Relaxed structures: Ta4Co5Sb5

One point defect at a time was put into Ta4Co5Sb5: Co vacancy (8-fold site); Co vacancy (7-fold site); Ta vacancy. The perfect cell has 28 atoms. Its lattice was held, and the atoms relaxed.

A neutral Co vacancy (8-fold site) in Ta4Co5Sb5 (I-4), 28-atom cell, relaxed in r2SCAN:
27
Lattice="-4.631 4.631 -2.9561 -4.631 -4.631 -2.9561 -9.2621 0 5.9122" pbc="T T T"
Sb -7.242 0.851 -4.461
Co -8.253 2.659 -3.081
Co -4.631 -4.626 -2.956
Co -6.614 -0.991 -2.815
Co -11.921 0.998 -2.806
Sb -13.884 -0.007 -1.481
Sb -4.641 0.006 -1.475
Ta -3.741 2.792 -1.451
Sb -6.65 3.783 -1.497
Ta -5.525 -2.786 -1.448
Sb -8.425 -2.022 -1.442
Ta -11.04 -0.867 -1.447
Ta -7.486 0.865 -1.445
Sb -10.106 2.007 -1.441
Co -12.894 -1.975 -0.153
Co -5.649 1.967 -0.135
Co -11.225 3.615 0.136
Ta -12.045 -3.739 1.449
Ta -8.396 -1.778 1.448
Sb -11.276 -0.84 1.437
Sb -7.248 0.837 1.444
Ta -10.127 1.772 1.447
Sb -14.739 -2.608 1.5
Sb -13.041 2.617 1.499
Co -10.251 -2.653 2.814
Co -11.922 1.012 3.083
Ta -11.105 -0.889 4.409

A neutral Co vacancy (8-fold site) in Ta4Co5Sb5 (I-4), 28-atom cell, relaxed in PBEsol:
27
Lattice="-4.6079 4.6079 -2.9423 -4.6079 -4.6079 -2.9423 -9.2158 0 5.8845" pbc="T T T"
Sb -7.196 0.844 -4.438
Co -8.213 2.647 -3.064
Co -4.608 -4.603 -2.942
Co -6.581 -0.987 -2.801
Co -11.863 0.993 -2.792
Sb -13.813 -0.006 -1.475
Sb -4.619 0.006 -1.468
Sb -6.627 3.765 -1.487
Ta -5.496 -2.777 -1.442
Sb -8.385 -2.027 -1.437
Ta -10.972 -0.854 -1.434
Ta -7.461 0.851 -1.431
Sb -10.056 2.01 -1.435
Ta -3.724 2.782 -1.447
Co -12.829 -1.963 -0.154
Co -5.619 1.956 -0.134
Co -11.168 3.599 0.134
Ta -11.989 -3.722 1.443
Ta -8.362 -1.757 1.435
Sb -11.232 -0.834 1.431
Sb -7.198 0.833 1.439
Ta -10.068 1.753 1.434
Sb -14.663 -2.585 1.491
Sb -12.977 2.595 1.49
Co -10.2 -2.64 2.799
Co -11.863 1.004 3.067
Ta -11.046 -0.883 4.391

A neutral Co vacancy (7-fold site) in Ta4Co5Sb5 (I-4), 28-atom cell, relaxed in r2SCAN:
27
Lattice="-4.631 4.631 -2.9561 -4.631 -4.631 -2.9561 -9.2621 0 5.9122" pbc="T T T"
Sb -7.253 0.835 -4.475
Co -8.245 2.652 -3.089
Co -4.638 -4.626 -2.947
Co -6.608 -1.011 -2.852
Co -11.913 1.005 -2.82
Ta -5.524 -2.789 -1.459
Ta -11.1 -0.891 -1.493
Sb -13.894 0.002 -1.468
Sb -4.608 -0.003 -1.49
Ta -7.401 0.887 -1.505
Ta -3.718 2.731 -1.489
Sb -6.648 3.792 -1.517
Sb -8.41 -2.015 -1.444
Sb -10.097 2.015 -1.441
Co -12.894 -1.963 -0.124
Co -5.614 1.991 -0.133
Co -9.239 0.012 -0.002
Co -11.225 3.623 0.143
Ta -12.045 -3.719 1.461
Sb -14.796 -2.682 1.467
Ta -8.362 -1.837 1.518
Sb -11.289 -0.801 1.472
Sb -7.236 0.851 1.454
Ta -10.206 1.827 1.528
Sb -13.035 2.615 1.546
Co -10.264 -2.646 2.846
Ta -11.153 -0.854 4.359

A neutral Co vacancy (7-fold site) in Ta4Co5Sb5 (I-4), 28-atom cell, relaxed in PBEsol:
27
Lattice="-4.6079 4.6079 -2.9423 -4.6079 -4.6079 -2.9423 -9.2158 0 5.8845" pbc="T T T"
Sb -7.209 0.828 -4.455
Co -8.204 2.643 -3.078
Co -4.615 -4.605 -2.937
Co -6.569 -1.004 -2.837
Co -11.856 0.999 -2.807
Ta -5.494 -2.777 -1.455
Ta -11.042 -0.886 -1.483
Sb -13.826 0.002 -1.461
Sb -4.58 0.001 -1.498
Ta -7.368 0.882 -1.496
Ta -3.698 2.722 -1.484
Sb -6.624 3.777 -1.51
Sb -8.37 -2.012 -1.437
Sb -10.044 2.015 -1.435
Co -12.831 -1.953 -0.119
Co -5.585 1.978 -0.134
Co -9.196 0.013 0.001
Co -11.171 3.605 0.144
Sb -7.19 0.843 1.448
Ta -11.99 -3.704 1.456
Sb -14.723 -2.662 1.458
Ta -8.323 -1.823 1.511
Sb -11.25 -0.79 1.469
Ta -10.152 1.814 1.521
Sb -12.97 2.578 1.542
Co -10.211 -2.632 2.834
Ta -11.088 -0.846 4.342

A neutral Ta vacancy in Ta4Co5Sb5 (I-4), 28-atom cell, spin-polarized, relaxed in r2SCAN (doubtful):
27
Lattice="-4.631 4.631 -2.9561 -4.631 -4.631 -2.9561 -9.2621 0 5.9122" pbc="T T T"
Sb -7.281 0.891 -4.416
Co -6.624 -1.007 -2.841
Co -11.936 0.972 -2.832
Sb -4.674 0.049 -1.563
Ta -11.113 -0.924 -1.505
Sb -13.898 -0.006 -1.451
Ta -3.732 2.807 -1.472
Sb -6.618 3.767 -1.505
Ta -5.539 -2.776 -1.438
Sb -8.408 -2.027 -1.428
Sb -10.054 1.935 -1.437
Co -12.896 -1.975 -0.117
Co -3.691 -1.831 -0.149
Co -5.605 1.953 -0.117
Co -9.256 -0.048 0.011
Co -11.216 3.613 0.131
Sb -7.257 0.822 1.427
Ta -12.039 -3.743 1.459
Sb -14.737 -2.624 1.509
Ta -8.337 -1.868 1.521
Sb -11.278 -0.853 1.454
Ta -10.14 1.835 1.494
Sb -13.044 2.628 1.507
Co -10.265 -2.651 2.837
Co -13.892 -4.611 2.946
Co -11.907 1.018 3.068
Ta -11.11 -0.869 4.409

A neutral Ta vacancy in Ta4Co5Sb5 (I-4), 28-atom cell, spin-polarized, relaxed in PBEsol:
27
Lattice="-4.6079 4.6079 -2.9423 -4.6079 -4.6079 -2.9423 -9.2158 0 5.8845" pbc="T T T"
Sb -7.206 0.858 -4.416
Co -6.606 -0.992 -2.781
Co -11.87 0.977 -2.811
Ta -11.05 -0.907 -1.505
Sb -13.826 0.001 -1.458
Sb -4.636 0.018 -1.516
Ta -3.742 2.803 -1.459
Sb -6.639 3.759 -1.507
Ta -5.503 -2.778 -1.415
Sb -8.394 -2.059 -1.438
Sb -9.975 1.959 -1.432
Co -3.621 -1.901 -0.163
Co -5.611 1.943 -0.162
Co -12.837 -1.955 -0.114
Co -9.221 -0.06 0.009
Co -11.162 3.601 0.129
Ta -11.985 -3.717 1.447
Sb -11.22 -0.841 1.444
Sb -7.21 0.824 1.411
Sb -14.665 -2.563 1.513
Ta -8.294 -1.846 1.503
Ta -10.087 1.826 1.484
Sb -12.977 2.612 1.502
Co -10.209 -2.637 2.823
Co -13.828 -4.571 2.936
Co -11.854 1.019 3.081
Ta -11.037 -0.867 4.391
